Relaxed structures: Mg2AgF5

One point defect at a time was put into Mg2AgF5: F vacancy (site 1 of 3); F vacancy (site 3 of 3); O interstitial. The perfect cell has 48 atoms. Its lattice was held, and the atoms relaxed.

Mg2AgF5 (Cmcm), relaxed in r2SCAN:
{"group": "Cmcm", "cell": {"a": 3.897, "b": 10.141, "c": 10.01}, "sites": [["Ag", "4c", 0, 0.0677, 0.25], ["F", "4c", 0, 0.3082, 0.25], ["F", "8f", 0, 0.1758, 0.5347], ["F", "8f", 0, 0.4547, 0.6134], ["Mg", "8f", 0, 0.357, 0.0604]]}

A neutral F vacancy (site 1 of 3) in Mg2AgF5 (Cmcm), 48-atom cell, spin-polarized, relaxed in r2SCAN:
{"group": "Amm2", "cell": {"a": 10.01, "b": 11.69, "c": 10.141}, "sites": [["Ag", "2a", 0, 0, 0.487], ["Ag", "2b", 0.5, 0, 0.2684], ["Ag", "4d", 0, 0.1699, 0.8952], ["Ag", "4e", 0.5, 0.1695, 0.7616], ["F", "2b", 0.5, 0, 0.029], ["F", "4c", 0.1362, 0, 0.8685], ["F", "4c", 0.2125, 0, 0.1538], ["F", "4c", 0.3019, 0, 0.511], ["F", "4c", 0.37, 0, 0.7925], ["F", "4d", 0, 0.1724, 0.1364], ["F", "4e", 0.5, 0.1757, 0.5212], ["F", "8f", 0.136, 0.1601, 0.3787], ["F", "8f", 0.219, 0.1663, 0.6571], ["F", "8f", 0.2799, 0.1662, 0.0062], ["F", "8f", 0.3622, 0.1663, 0.2849], ["Mg", "4c", 0.2074, 0, 0.689], ["Mg", "4c", 0.3099, 0, 0.9775], ["Mg", "8f", 0.1868, 0.1652, 0.1903], ["Mg", "8f", 0.3103, 0.1682, 0.4731]]}

A neutral F vacancy (site 1 of 3) in Mg2AgF5 (Cmcm), 48-atom cell, spin-polarized, relaxed in PBEsol:
{"group": "Amm2", "cell": {"a": 10.012, "b": 11.663, "c": 10.252}, "sites": [["Ag", "2a", 0, 0, 0.4854], ["Ag", "2b", 0.5, 0, 0.2639], ["Ag", "4d", 0, 0.1696, 0.8984], ["Ag", "4e", 0.5, 0.1695, 0.7575], ["F", "2b", 0.5, 0, 0.0296], ["F", "4c", 0.1357, 0, 0.8679], ["F", "4c", 0.2133, 0, 0.1537], ["F", "4c", 0.3004, 0, 0.5119], ["F", "4c", 0.3707, 0, 0.7934], ["F", "4d", 0, 0.1713, 0.1354], ["F", "4e", 0.5, 0.175, 0.5225], ["F", "8f", 0.1356, 0.161, 0.378], ["F", "8f", 0.2182, 0.1662, 0.6561], ["F", "8f", 0.2798, 0.1662, 0.0077], ["F", "8f", 0.3631, 0.1665, 0.2858], ["Mg", "4c", 0.2076, 0, 0.6897], ["Mg", "4c", 0.3101, 0, 0.9775], ["Mg", "8f", 0.1866, 0.1655, 0.1907], ["Mg", "8f", 0.3103, 0.1682, 0.4728]]}

A neutral F vacancy (site 1 of 3) in Mg2AgF5 (Cmcm), 48-atom cell, spin-polarized, relaxed in HSE06:
{"group": "Amm2", "cell": {"a": 10.103, "b": 11.689, "c": 10.315}, "sites": [["Ag", "2a", 0, 0, 0.4893], ["Ag", "2b", 0.5, 0, 0.2623], ["Ag", "4d", 0, 0.1689, 0.9012], ["Ag", "4e", 0.5, 0.1705, 0.7547], ["F", "2b", 0.5, 0, 0.0275], ["F", "4c", 0.1388, 0, 0.8663], ["F", "4c", 0.2124, 0, 0.1521], ["F", "4c", 0.3011, 0, 0.5128], ["F", "4c", 0.3701, 0, 0.7947], ["F", "4d", 0, 0.1717, 0.1397], ["F", "4e", 0.5, 0.1743, 0.5185], ["F", "8f", 0.1381, 0.1622, 0.3774], ["F", "8f", 0.2198, 0.1661, 0.6552], ["F", "8f", 0.2808, 0.166, 0.0088], ["F", "8f", 0.3608, 0.1661, 0.2863], ["Mg", "4c", 0.2112, 0, 0.6904], ["Mg", "4c", 0.3104, 0, 0.9772], ["Mg", "8f", 0.1867, 0.1653, 0.1917], ["Mg", "8f", 0.3102, 0.1683, 0.472]]}

A neutral F vacancy (site 3 of 3) in Mg2AgF5 (Cmcm), 48-atom cell, spin-polarized, relaxed in r2SCAN:
47
Lattice="5.8448 5.0707 0 -5.8448 5.0707 0 0 0 10.0098" pbc="T T T"
F -1.96 3.275 0.375
F 1.948 3.345 0.37
F 0.012 8.346 0.375
Mg -3.897 3.598 0.602
Mg -0.029 3.659 0.575
Mg 3.925 3.659 0.575
F -0.026 5.551 1.144
F 3.922 5.551 1.144
F -3.897 5.523 1.253
F 0.022 3.154 2.505
Ag 1.948 5.61 2.452
F 1.948 8.084 2.452
F -1.97 8.225 2.505
Ag 0.017 0.728 2.555
Ag -1.965 5.799 2.555
F -0.01 5.538 3.888
F 3.907 5.538 3.888
F -3.897 5.358 4.168
Mg -3.897 3.431 4.3
Mg -0.021 3.639 4.406
Mg 3.917 3.639 4.406
F -1.973 3.226 4.622
F 0.024 8.297 4.622
F 1.948 3.342 4.68
F 0.013 1.816 5.342
F -1.961 6.887 5.342
F 1.948 6.783 5.392
Mg -0.034 6.476 5.652
Mg 3.931 6.476 5.652
Mg -3.897 6.637 5.671
F -0.118 4.585 6.164
F 4.014 4.585 6.164
Ag -2.451 4.344 7.084
Ag 0.503 9.414 7.084
F -1.928 2.007 7.503
F -0.02 7.078 7.503
F 1.948 2.01 7.559
Ag 1.948 4.456 7.565
F -0.048 4.638 8.856
F 3.944 4.638 8.856
F -3.897 4.677 8.977
Mg -0.028 6.528 9.393
Mg 3.925 6.528 9.393
Mg -3.897 6.563 9.48
F 1.948 6.843 9.62
F 0.017 1.809 9.711
F -1.965 6.88 9.711

A neutral F vacancy (site 3 of 3) in Mg2AgF5 (Cmcm), 48-atom cell, spin-polarized, relaxed in PBEsol:
47
Lattice="5.8317 5.126 0 -5.8317 5.126 0 0 0 10.0121" pbc="T T T"
F -1.95 3.316 0.361
F 1.944 3.351 0.387
F 0.006 8.442 0.361
Mg -3.888 3.646 0.597
Mg -0.021 3.704 0.582
Mg 3.909 3.704 0.582
F -0.026 5.609 1.16
F 3.913 5.609 1.16
F -3.888 5.572 1.26
F 1.944 8.163 2.443
F 0.019 3.178 2.512
Ag 1.944 5.717 2.456
F -1.962 8.304 2.512
Ag 0.017 0.776 2.553
Ag -1.961 5.902 2.553
F -0.016 5.589 3.885
F 3.904 5.589 3.885
F -3.888 5.401 4.178
Mg -3.888 3.464 4.291
Mg -0.023 3.683 4.41
Mg 3.911 3.683 4.41
F -1.97 3.248 4.633
F 0.026 8.374 4.633
F 1.944 3.381 4.702
F 0.013 1.845 5.342
F -1.957 6.971 5.342
F 1.944 6.848 5.375
Mg -0.034 6.538 5.66
Mg 3.922 6.538 5.66
Mg -3.888 6.707 5.665
F -0.148 4.64 6.178
F 4.035 4.64 6.178
Ag -2.489 4.353 7.04
Ag 0.545 9.479 7.04
F -1.937 2.049 7.504
F -0.007 7.175 7.504
F 1.944 2.014 7.554
Ag 1.944 4.45 7.555
F 0.007 4.707 8.868
F 3.881 4.707 8.868
F -3.888 4.738 8.961
Mg -0.018 6.603 9.397
Mg 3.906 6.603 9.397
Mg -3.888 6.631 9.48
F 1.944 6.942 9.641
F 0.012 1.836 9.713
F -1.956 6.962 9.713

A neutral F vacancy (site 3 of 3) in Mg2AgF5 (Cmcm), 48-atom cell, spin-polarized, relaxed in HSE06:
47
Lattice="5.8443 5.1577 0 -5.8443 5.1577 0 0 0 10.1032" pbc="T T T"
F -1.959 3.313 0.373
F 1.948 3.371 0.377
F 0.011 8.47 0.373
Mg -3.896 3.674 0.604
Mg -0.028 3.726 0.578
Mg 3.924 3.726 0.578
F -0.025 5.629 1.137
F 3.921 5.629 1.137
F -3.896 5.613 1.262
F 0.013 3.23 2.529
Ag 1.948 5.783 2.47
F 1.948 8.266 2.474
F -1.961 8.388 2.529
Ag 0.016 0.803 2.571
Ag -1.964 5.961 2.571
F -0.022 5.62 3.933
F 3.918 5.62 3.933
Mg -3.896 3.492 4.334
F -3.896 5.422 4.282
Mg -0.026 3.713 4.445
Mg 3.922 3.713 4.445
F -1.973 3.263 4.663
F 1.948 3.379 4.709
F 0.025 8.421 4.663
F 0.013 1.875 5.394
F 1.948 6.915 5.418
F -1.961 7.033 5.394
Mg -0.035 6.579 5.699
Mg 3.931 6.579 5.699
Mg -3.896 6.768 5.718
F -0.102 4.678 6.197
F 3.998 4.678 6.197
Ag -2.44 4.371 7.178
Ag 0.492 9.528 7.178
F -1.934 1.997 7.568
F 1.948 2.005 7.62
Ag 1.948 4.469 7.638
F -0.014 7.155 7.568
F -0.032 4.728 8.96
F 3.928 4.728 8.96
F -3.896 4.776 9.088
Mg -0.025 6.629 9.478
Mg 3.921 6.629 9.478
Mg -3.896 6.666 9.566
F 1.948 6.983 9.718
F 0.015 1.86 9.795
F -1.963 7.017 9.795

A neutral O interstitial in Mg2AgF5 (Cmcm), 48-atom cell, spin-polarized, relaxed in r2SCAN:
49
Lattice="5.8448 5.0707 0 -5.8448 5.0707 0 0 0 10.0098" pbc="T T T"
F -1.969 3.337 0.245
F 0.02 8.407 0.245
F 1.948 3.269 0.396
Mg -3.897 3.656 0.534
Mg -0.021 3.639 0.631
Mg 3.918 3.639 0.631
F -3.897 5.525 1.139
F 0.048 5.566 1.14
F 3.849 5.566 1.14
Ag 0.006 0.713 2.486
F -0.446 3.084 2.471
Ag -1.954 5.784 2.486
Ag 1.948 5.99 2.54
F -1.502 8.155 2.471
F 1.948 8.173 2.484
O 1.948 4.023 2.774
F -0.005 5.618 3.843
F 3.901 5.618 3.843
F -3.897 5.572 3.871
Mg 0.009 3.671 4.317
Mg 3.887 3.671 4.317
Mg -3.897 3.686 4.44
F -1.965 3.355 4.701
F 0.016 8.426 4.701
F 1.948 3.364 4.924
F 0.006 1.825 5.3
F -1.954 6.895 5.3
F 1.948 6.881 5.313
Mg -3.897 6.56 5.648
Mg -0.021 6.577 5.6
Mg 3.917 6.577 5.6
F -0.045 4.67 6.099
F 3.942 4.67 6.099
F -3.897 4.663 6.162
Ag 1.948 4.428 7.425
F -1.947 1.967 7.501
F 1.948 1.991 7.536
Ag -1.924 4.411 7.513
F -0.001 7.038 7.501
Ag -0.024 9.482 7.513
F -3.897 4.666 8.844
F 0.04 4.622 8.885
F 3.857 4.622 8.885
Mg 0.002 6.533 9.39
Mg 3.894 6.533 9.39
Mg -3.897 6.554 9.414
F -0.007 1.789 9.691
F -1.941 6.86 9.691
F 1.948 6.87 9.67

A neutral O interstitial in Mg2AgF5 (Cmcm), 48-atom cell, spin-polarized, relaxed in PBEsol:
49
Lattice="5.8317 5.126 0 -5.8317 5.126 0 0 0 10.0121" pbc="T T T"
F -1.956 3.353 0.23
F 0.013 8.479 0.23
F 1.944 3.272 0.413
Mg -3.888 3.656 0.532
Mg -0.011 3.676 0.606
Mg 3.899 3.676 0.606
F 0.059 5.604 1.128
F 3.829 5.604 1.128
F -3.888 5.536 1.158
F -0.379 3.115 2.446
F -1.565 8.241 2.446
Ag 0.01 0.765 2.468
Ag -1.954 5.891 2.468
F 1.944 8.18 2.465
Ag 1.944 6.004 2.605
O 1.944 4.099 3.086
F -0.074 5.716 3.82
F 3.961 5.716 3.82
F -3.888 5.618 3.856
Mg 0.065 3.75 4.292
Mg 3.823 3.75 4.292
Mg -3.888 3.717 4.41
F -1.945 3.397 4.672
F 0.001 8.523 4.672
F 1.944 3.444 5.191
F 0.03 1.875 5.262
F -1.974 7.001 5.262
F 1.944 6.969 5.29
Mg -0.044 6.685 5.587
Mg 3.932 6.685 5.587
Mg -3.888 6.61 5.668
F -0.085 4.777 6.096
F 3.973 4.777 6.096
F -3.888 4.698 6.157
Ag 1.944 4.41 7.406
F -1.92 2.022 7.495
Ag -1.924 4.442 7.503
F -0.024 7.148 7.495
Ag -0.02 9.568 7.503
F 1.944 1.972 7.563
F -3.888 4.697 8.841
F 0.055 4.673 8.856
F 3.832 4.673 8.856
Mg -3.888 6.594 9.435
Mg 0.002 6.595 9.377
Mg 3.886 6.595 9.377
F 1.944 6.943 9.644
F -0.005 1.795 9.699
F -1.939 6.921 9.699
